Relaxed structures: Fe2Ni

In Fe2Ni, every Fe atom was replaced by Mn or Cu. Each began in the structure of Fe2Ni, and the atoms and the lattice relaxed within its symmetry.

Cu2Ni (I4/mmm), relaxed in PBE:
{"group": "I4/mmm", "cell": {"a": 2.537, "c": 10.743}, "sites": [["Cu", "4e", 0, 0, 0.3356], ["Ni", "2a", 0, 0, 0]]}
